Relaxed structures: Ta3NbCN3

Hydrostatic pressure was applied to Ta3NbCN3. The atoms and the lattice relaxed at each pressure.

Ta3NbCN3 (Cm), unstable to distortion according to a learned potential, relaxed in PBEsol (VASP):
{"group": "Cm", "cell": {"a": 13.134, "b": 3.178, "c": 5.483, "beta": 114.4}, "sites": [["C", "2a", 0.0704, 0, 0.4005], ["N", "2a", 0.0684, 0.5, 0.9001], ["N", "2a", 0.319, 0, 0.9942], ["N", "2a", 0.3222, 0.5, 0.4831], ["Nb", "2a", 0.4862, 0, 0.1517], ["Ta", "2a", 0.2342, 0.5, 0.0683], ["Ta", "2a", 0.2403, 0, 0.5752], ["Ta", "2a", 0.4893, 0.5, 0.657]]}

Ta3NbCN3 (Cm), unstable to distortion according to a learned potential, relaxed in PBE (CP2K):
{"group": "Cm", "cell": {"a": 13.216, "b": 3.202, "c": 5.534, "beta": 114.67}, "sites": [["C", "2a", 0.0709, 0, 0.4046], ["N", "2a", 0.0693, 0.5, 0.8982], ["N", "2a", 0.3173, 0, 0.9921], ["N", "2a", 0.3225, 0.5, 0.4835], ["Nb", "2a", 0.4863, 0, 0.1522], ["Ta", "2a", 0.2344, 0.5, 0.0686], ["Ta", "2a", 0.2401, 0, 0.574], ["Ta", "2a", 0.4893, 0.5, 0.6569]]}

Ta3NbCN3 (Cm), at 3 GPa, relaxed in r2SCAN (VASP):
{"group": "Cm", "cell": {"a": 13.161, "b": 3.183, "c": 5.496, "beta": 114.49}, "sites": [["C", "2a", 0.07, 0, 0.401], ["N", "2a", 0.0685, 0.5, 0.9003], ["N", "2a", 0.3191, 0, 0.9935], ["N", "2a", 0.3228, 0.5, 0.4841], ["Nb", "2a", 0.4864, 0, 0.1523], ["Ta", "2a", 0.2342, 0.5, 0.0679], ["Ta", "2a", 0.2394, 0, 0.574], ["Ta", "2a", 0.4895, 0.5, 0.6569]]}

Ta3NbCN3 (Cm), at 3 GPa, relaxed in PBEsol (VASP):
{"group": "Cm", "cell": {"a": 13.107, "b": 3.161, "c": 5.454, "beta": 114.31}, "sites": [["C", "2a", 0.0706, 0, 0.4003], ["N", "2a", 0.0685, 0.5, 0.9004], ["N", "2a", 0.3193, 0, 0.9949], ["N", "2a", 0.3223, 0.5, 0.483], ["Nb", "2a", 0.486, 0, 0.1514], ["Ta", "2a", 0.2339, 0.5, 0.068], ["Ta", "2a", 0.2402, 0, 0.5755], ["Ta", "2a", 0.4891, 0.5, 0.6565]]}

Ta3NbCN3 (Cm), at 3 GPa, relaxed in PBE (CP2K):
{"group": "Cm", "cell": {"a": 13.18, "b": 3.184, "c": 5.502, "beta": 114.55}, "sites": [["C", "2a", 0.0713, 0, 0.4044], ["N", "2a", 0.0692, 0.5, 0.8983], ["N", "2a", 0.3175, 0, 0.9926], ["N", "2a", 0.3226, 0.5, 0.4834], ["Nb", "2a", 0.4861, 0, 0.1521], ["Ta", "2a", 0.234, 0.5, 0.0685], ["Ta", "2a", 0.2401, 0, 0.5741], ["Ta", "2a", 0.4891, 0.5, 0.6566]]}

Ta3NbCN3 (Cm), at 6 GPa, relaxed in r2SCAN (VASP):
{"group": "Cm", "cell": {"a": 13.131, "b": 3.167, "c": 5.469, "beta": 114.4}, "sites": [["C", "2a", 0.0703, 0, 0.4008], ["N", "2a", 0.0686, 0.5, 0.9005], ["N", "2a", 0.3193, 0, 0.9939], ["N", "2a", 0.3229, 0.5, 0.4841], ["Nb", "2a", 0.4862, 0, 0.1521], ["Ta", "2a", 0.234, 0.5, 0.0678], ["Ta", "2a", 0.2393, 0, 0.5741], ["Ta", "2a", 0.4894, 0.5, 0.6566]]}

Ta3NbCN3 (Cm), at 6 GPa, relaxed in PBEsol (VASP):
{"group": "Cm", "cell": {"a": 13.078, "b": 3.145, "c": 5.424, "beta": 114.2}, "sites": [["C", "2a", 0.0709, 0, 0.3999], ["N", "2a", 0.0685, 0.5, 0.9003], ["N", "2a", 0.3195, 0, 0.9957], ["N", "2a", 0.3225, 0.5, 0.4833], ["Nb", "2a", 0.4858, 0, 0.1513], ["Ta", "2a", 0.2336, 0.5, 0.0679], ["Ta", "2a", 0.2402, 0, 0.5756], ["Ta", "2a", 0.489, 0.5, 0.656]]}

Ta3NbCN3 (Cm), at 6 GPa, relaxed in PBE (CP2K):
{"group": "Cm", "cell": {"a": 13.148, "b": 3.168, "c": 5.472, "beta": 114.44}, "sites": [["C", "2a", 0.0715, 0, 0.4041], ["N", "2a", 0.0692, 0.5, 0.8982], ["N", "2a", 0.3177, 0, 0.9933], ["N", "2a", 0.3228, 0.5, 0.4835], ["Nb", "2a", 0.4859, 0, 0.1519], ["Ta", "2a", 0.2337, 0.5, 0.0684], ["Ta", "2a", 0.2401, 0, 0.5744], ["Ta", "2a", 0.4889, 0.5, 0.6562]]}

Ta3NbCN3 (Cm), at 12 GPa, relaxed in r2SCAN (VASP):
{"group": "Cm", "cell": {"a": 13.071, "b": 3.138, "c": 5.416, "beta": 114.21}, "sites": [["C", "2a", 0.0707, 0, 0.4002], ["N", "2a", 0.0686, 0.5, 0.9007], ["N", "2a", 0.3197, 0, 0.9949], ["N", "2a", 0.3233, 0.5, 0.4844], ["Nb", "2a", 0.4858, 0, 0.1518], ["Ta", "2a", 0.2335, 0.5, 0.0677], ["Ta", "2a", 0.2393, 0, 0.5744], ["Ta", "2a", 0.4892, 0.5, 0.6559]]}

Ta3NbCN3 (Cm), at 12 GPa, relaxed in PBEsol (VASP):
{"group": "Cm", "cell": {"a": 13.022, "b": 3.116, "c": 5.371, "beta": 113.97}, "sites": [["C", "2a", 0.0714, 0, 0.3988], ["N", "2a", 0.0686, 0.5, 0.9001], ["N", "2a", 0.3199, 0, 0.9971], ["N", "2a", 0.3229, 0.5, 0.4839], ["Nb", "2a", 0.4853, 0, 0.1507], ["Ta", "2a", 0.2331, 0.5, 0.0682], ["Ta", "2a", 0.24, 0, 0.5763], ["Ta", "2a", 0.4888, 0.5, 0.655]]}

Ta3NbCN3 (Cm), at 12 GPa, relaxed in PBE (CP2K):
{"group": "Cm", "cell": {"a": 13.086, "b": 3.137, "c": 5.416, "beta": 114.22}, "sites": [["C", "2a", 0.072, 0, 0.4034], ["N", "2a", 0.0693, 0.5, 0.8983], ["N", "2a", 0.3182, 0, 0.9945], ["N", "2a", 0.3231, 0.5, 0.4838], ["Nb", "2a", 0.4855, 0, 0.1514], ["Ta", "2a", 0.2332, 0.5, 0.0683], ["Ta", "2a", 0.24, 0, 0.5748], ["Ta", "2a", 0.4887, 0.5, 0.6555]]}
